Relaxed structures: Sr2CrMoO6

In Sr2CrMoO6, every Cr atom was replaced by Mn or W. Each began in the structure of Sr2CrMoO6, and the atoms and the lattice relaxed within its symmetry.

Sr2CrMoO6 (Fm-3m), spin-polarized, unstable to distortion according to a learned potential, relaxed in r2SCAN:
{"group": "Fm-3m", "cell": {"a": 7.817}, "sites": [["Cr", "4b", 0, 0, 0.5], ["Mo", "4a", 0, 0, 0], ["O", "24e", 0, 0, 0.2494], ["Sr", "8c", 0.25, 0.25, 0.25]]}

Sr2CrMoO6 (Fm-3m), spin-polarized, unstable to distortion according to a learned potential, relaxed in PBEsol:
{"group": "Fm-3m", "cell": {"a": 7.753}, "sites": [["Cr", "4b", 0, 0, 0.5], ["Mo", "4a", 0, 0, 0], ["O", "24e", 0, 0, 0.2507], ["Sr", "8c", 0.25, 0.25, 0.25]]}

Sr2MnMoO6 (Fm-3m), spin-polarized, unstable to distortion according to a learned potential, relaxed in r2SCAN:
{"group": "Fm-3m", "cell": {"a": 7.927}, "sites": [["Mn", "4b", 0, 0, 0.5], ["Mo", "4a", 0, 0, 0], ["O", "24e", 0, 0, 0.2434], ["Sr", "8c", 0.25, 0.25, 0.25]]}

Sr2MnMoO6 (Fm-3m), spin-polarized, unstable to distortion according to a learned potential, relaxed in PBEsol (doubtful):
{"group": "Fm-3m", "cell": {"a": 7.707}, "sites": [["Mn", "4b", 0, 0, 0.5], ["Mo", "4a", 0, 0, 0], ["O", "24e", 0, 0, 0.2533], ["Sr", "8c", 0.25, 0.25, 0.25]]}

Sr2WMoO6 (Fm-3m), spin-polarized, unstable to distortion according to a learned potential, relaxed in PBEsol (doubtful):
{"group": "Fm-3m", "cell": {"a": 7.92}, "sites": [["Mo", "4a", 0, 0, 0], ["O", "24e", 0, 0, 0.2526], ["Sr", "8c", 0.25, 0.25, 0.25], ["W", "4b", 0, 0, 0.5]]}
